Relaxed structures: C14H12N2S4

Hydrostatic pressure was applied to C14H12N2S4. The atoms and the lattice relaxed at each pressure.

C14H12N2S4 (P-1), relaxed in SCAN+rVV10 (VASP):
{"group": "P-1", "cell": {"a": 4.406, "b": 8.896, "c": 9.097, "alpha": 77.22, "beta": 89.78, "gamma": 80.38}, "sites": [["C", "2i", 0.1192, 0.471, 0.4514], ["C", "2i", 0.2075, 0.0795, 0.1334], ["C", "2i", 0.2164, 0.5714, 0.3248], ["C", "2i", 0.2574, 0.3136, 0.4828], ["C", "2i", 0.4399, 0.9795, 0.0682], ["C", "2i", 0.4406, 0.5132, 0.237], ["C", "2i", 0.48, 0.2609, 0.3909], ["H", "2i", 0.1253, 0.6955, 0.2937], ["H", "2i", 0.1963, 0.2288, 0.5782], ["H", "2i", 0.2635, 0.681, 0.7984], ["H", "2i", 0.4017, 0.8585, 0.5911], ["H", "2i", 0.472, 0.4154, 0.8613], ["H", "2i", 0.4792, 0.1362, 0.8623], ["N", "2i", 0.4338, 0.6392, 0.728], ["S", "2i", 0.0694, 0.265, 0.04], ["S", "2i", 0.0918, 0, 0.3056]]}

C14H12N2S4 (P-1), at 2 GPa, relaxed in rVV10 (our DFT code):
{"group": "P-1", "cell": {"a": 4.25, "b": 8.67, "c": 9.062, "alpha": 102.73, "beta": 91.6, "gamma": 96.97}, "sites": [["C", "2i", 0.1189, 0.5295, 0.4516], ["C", "2i", 0.2077, 0.9197, 0.1323], ["C", "2i", 0.2121, 0.4279, 0.3201], ["C", "2i", 0.2642, 0.6884, 0.4885], ["C", "2i", 0.4359, 0.4868, 0.2321], ["C", "2i", 0.4422, 0.0203, 0.0696], ["C", "2i", 0.485, 0.7425, 0.3959], ["H", "2i", 0.1188, 0.302, 0.2863], ["H", "2i", 0.209, 0.7736, 0.5886], ["H", "2i", 0.2657, 0.3167, 0.7993], ["H", "2i", 0.3917, 0.1369, 0.582], ["H", "2i", 0.4706, 0.8636, 0.8578], ["H", "2i", 0.4778, 0.5859, 0.8689], ["N", "2i", 0.4351, 0.3584, 0.7286], ["S", "2i", 0.0693, 0.7306, 0.0349], ["S", "2i", 0.0844, 0.0005, 0.3061]]}

C14H12N2S4 (P-1), at 4 GPa, relaxed in rVV10 (our DFT code) (doubtful):
{"group": "P-1", "cell": {"a": 4.151, "b": 8.497, "c": 8.952, "alpha": 102.37, "beta": 93.03, "gamma": 95.95}, "sites": [["C", "2i", 0.1195, 0.5299, 0.4518], ["C", "2i", 0.2062, 0.9193, 0.132], ["C", "2i", 0.211, 0.4267, 0.3189], ["C", "2i", 0.2689, 0.6902, 0.4903], ["C", "2i", 0.4364, 0.486, 0.231], ["C", "2i", 0.4421, 0.021, 0.0701], ["C", "2i", 0.4902, 0.7454, 0.3974], ["H", "2i", 0.1165, 0.299, 0.2847], ["H", "2i", 0.2161, 0.7762, 0.592], ["H", "2i", 0.2625, 0.3152, 0.7996], ["H", "2i", 0.3837, 0.1328, 0.5792], ["H", "2i", 0.4686, 0.8611, 0.8566], ["H", "2i", 0.4763, 0.5876, 0.8707], ["N", "2i", 0.4325, 0.3571, 0.7285], ["S", "2i", 0.0661, 0.7281, 0.0325], ["S", "2i", 0.0804, 0.0006, 0.3064]]}

C14H12N2S4 (P-1), at 8 GPa, relaxed in rVV10 (VASP):
{"group": "P-1", "cell": {"a": 3.616, "b": 8.286, "c": 9.829, "alpha": 106.81, "beta": 93.33, "gamma": 96.21}, "sites": [["C", "2i", 0.1161, 0.5326, 0.4529], ["C", "2i", 0.1822, 0.4281, 0.3177], ["C", "2i", 0.2204, 0.9127, 0.1276], ["C", "2i", 0.287, 0.7009, 0.4972], ["C", "2i", 0.4115, 0.4943, 0.2346], ["C", "2i", 0.4442, 0.0243, 0.0665], ["C", "2i", 0.4966, 0.2368, 0.5922], ["H", "2i", 0.0714, 0.2941, 0.2782], ["H", "2i", 0.2634, 0.7858, 0.6021], ["H", "2i", 0.2644, 0.2964, 0.786], ["H", "2i", 0.3472, 0.1097, 0.5637], ["H", "2i", 0.4743, 0.8452, 0.867], ["H", "2i", 0.49, 0.4209, 0.1321], ["N", "2i", 0.44, 0.3408, 0.7198], ["S", "2i", 0.0868, 0.7059, 0.0365], ["S", "2i", 0.0911, 0, 0.2927]]}

C14H12N2S4 (P-1), at 8 GPa, relaxed in r2SCAN+D3(BJ) (our DFT code):
{"group": "P-1", "cell": {"a": 3.572, "b": 8.279, "c": 9.821, "alpha": 106.83, "beta": 93.0, "gamma": 96.43}, "sites": [["C", "2i", 0.1164, 0.5334, 0.4531], ["C", "2i", 0.1831, 0.4308, 0.318], ["C", "2i", 0.2187, 0.9128, 0.1274], ["C", "2i", 0.2873, 0.701, 0.4982], ["C", "2i", 0.412, 0.4987, 0.2355], ["C", "2i", 0.4428, 0.0245, 0.066], ["C", "2i", 0.4965, 0.2355, 0.5907], ["H", "2i", 0.0727, 0.2973, 0.2783], ["H", "2i", 0.2633, 0.7844, 0.6031], ["H", "2i", 0.2651, 0.2919, 0.784], ["H", "2i", 0.3481, 0.1085, 0.5624], ["H", "2i", 0.4792, 0.845, 0.8687], ["H", "2i", 0.4907, 0.427, 0.133], ["N", "2i", 0.4402, 0.3373, 0.7181], ["S", "2i", 0.0853, 0.7069, 0.0372], ["S", "2i", 0.0891, 0.0004, 0.2916]]}
